Relaxed structures: AgIn2

The amount of Na in AgIn2 was varied, by putting it in place of one Ag atom in cells of 24 and 12 atoms. In each cell the atoms and the lattice relaxed.

AgIn2 (I4/mcm), relaxed in PBEsol:
{"group": "I4/mcm", "cell": {"a": 6.827, "c": 5.6}, "sites": [["Ag", "4a", 0, 0, 0.25], ["In", "8h", 0.155, 0.345, 0.5]]}

AgIn2 (I4/mcm), relaxed in HSE06:
{"group": "I4/mcm", "cell": {"a": 6.928, "c": 5.684}, "sites": [["Ag", "4a", 0, 0, 0.25], ["In", "8h", 0.1547, 0.3453, 0.5]]}

AgIn2 (I4/mcm), relaxed in HSE12s:
{"group": "I4/mcm", "cell": {"a": 6.937, "c": 5.691}, "sites": [["Ag", "4a", 0, 0, 0.25], ["In", "8h", 0.1547, 0.3453, 0.5]]}

Na substituting for Ag in AgIn2 (I4/mcm), 12.5% Na, relaxed in PBEsol:
24
Lattice="-6.8871 -0.0031 5.6186 -6.8845 -0.005 -5.6157 -0.0053 -6.8803 5.6161" pbc="T T T"
Na -6.891 -0.014 -4.215
In -7.968 -2.429 -2.732
In -4.465 -1.083 -2.735
Ag -6.887 -0.005 -1.405
In -7.972 -4.468 -0.07
In -2.428 -1.083 -0.079
In -5.805 -2.368 0.014
In -9.257 -1.089 0.015
Ag -10.337 -3.444 1.403
Ag -3.446 -3.44 1.404
Ag -6.888 -0.004 1.402
In -7.975 -2.371 2.791
In -4.524 -1.085 2.794
In -9.312 -5.807 2.878
In -5.807 -4.469 2.872
Ag -10.336 -3.45 4.212
Ag -3.447 -3.442 4.21
Ag -6.891 -0.007 4.211
In -11.36 -5.807 5.545
In -5.813 -2.429 5.535
In -4.53 -5.796 5.629
In -7.979 -4.523 5.629
In -9.256 -5.8 8.409
In -5.806 -4.524 8.411

Na substituting for Ag in AgIn2 (I4/mcm), 12.5% Na, relaxed in HSE06:
24
Lattice="-6.9896 0.0016 5.6969 -6.9871 -0.0015 -5.6941 -0.0012 -6.995 5.6937" pbc="T T T"
Na -6.996 -0.009 -4.272
In -8.075 -2.478 -2.766
In -4.525 -1.096 -2.776
Ag -6.994 -0.002 -1.434
In -8.078 -4.529 -0.076
In -2.475 -1.086 -0.089
In -5.885 -2.397 0.015
In -9.392 -1.107 0.012
Ag -10.485 -3.502 1.424
Ag -3.491 -3.493 1.419
Ag -6.993 0 1.422
In -8.094 -2.401 2.829
In -4.594 -1.108 2.832
In -9.464 -5.903 2.924
In -5.899 -4.531 2.915
Ag -10.485 -3.497 4.272
Ag -3.495 -3.501 4.268
Ag -6.988 -0.001 4.282
In -11.517 -5.898 5.627
In -5.9 -2.475 5.612
In -4.6 -5.886 5.707
In -8.097 -4.595 5.705
In -9.391 -5.888 8.524
In -5.886 -4.601 8.527

Na substituting for Ag in AgIn2 (I4/mcm), 12.5% Na, relaxed in HSE12s:
24
Lattice="-7.0005 0.0029 5.7036 -6.9983 0.0001 -5.7013 0.0005 -7.0058 5.7009" pbc="T T T"
Na -7.013 -0.011 -4.277
In -8.08 -2.488 -2.765
In -4.531 -1.095 -2.783
Ag -7.006 -0.001 -1.437
In -8.088 -4.533 -0.073
In -2.487 -1.08 -0.095
In -5.891 -2.396 0.016
In -9.405 -1.107 0.012
Ag -10.5 -3.506 1.426
Ag -3.492 -3.493 1.42
Ag -7.004 0.001 1.423
In -8.108 -2.402 2.832
In -4.604 -1.111 2.836
In -9.482 -5.912 2.93
In -5.907 -4.536 2.914
Ag -10.501 -3.5 4.278
Ag -3.499 -3.506 4.273
Ag -7 -0.001 4.287
In -11.534 -5.905 5.638
In -5.909 -2.481 5.618
In -4.612 -5.889 5.712
In -8.11 -4.602 5.711
In -9.401 -5.892 8.533
In -5.888 -4.613 8.539

Na substituting for Ag in AgIn2 (I4/mcm), 25% Na, relaxed in PBEsol:
12
Lattice="0.0143 -0.0143 5.6955 -6.9245 0.1865 -0.016 0.1865 -6.9245 0.016" pbc="T T T"
In -5.64 -2.284 0.02
In -4.519 -5.555 0.052
In -1.006 -4.546 0.061
Ag -3.123 -3.11 1.435
Na -0.274 -0.261 1.435
In -5.568 -4.506 2.818
In -4.559 -0.993 2.809
In -2.297 -5.627 2.851
In -0.804 -2.627 3.222
Ag -3.365 -3.366 4.283
Ag -0.011 -0.012 4.283
In -2.626 -0.805 5.344

Na substituting for Ag in AgIn2 (I4/mcm), 25% Na, relaxed in HSE06:
12
Lattice="0.0327 -0.0327 5.7918 -7.037 0.2502 -0.0388 0.2502 -7.037 0.0388" pbc="T T T"
In -4.612 -5.557 0.063
In -0.966 -4.704 0.11
In -5.612 -2.318 0.103
Ag -2.953 -2.949 1.459
Na -0.469 -0.465 1.459
In -2.322 -5.607 2.816
In -4.709 -0.961 2.808
In -5.561 -4.608 2.856
In -0.653 -2.765 3.468
Ag -3.346 -3.374 4.355
Ag -0.008 -0.036 4.355
In -2.737 -0.681 5.242

Na substituting for Ag in AgIn2 (I4/mcm), 25% Na, relaxed in HSE12s:
12
Lattice="0.0317 -0.0317 5.8007 -7.0481 0.2554 -0.0375 0.2554 -7.0481 0.0375" pbc="T T T"
In -4.625 -5.554 0.065
In -0.956 -4.723 0.12
In -5.606 -2.322 0.112
Ag -2.941 -2.936 1.462
Na -0.498 -0.493 1.462
In -2.327 -5.601 2.812
In -4.728 -0.951 2.803
In -5.559 -4.62 2.858
In -0.633 -2.784 3.5
Ag -3.343 -3.37 4.362
Ag -0.011 -0.038 4.362
In -2.757 -0.66 5.223
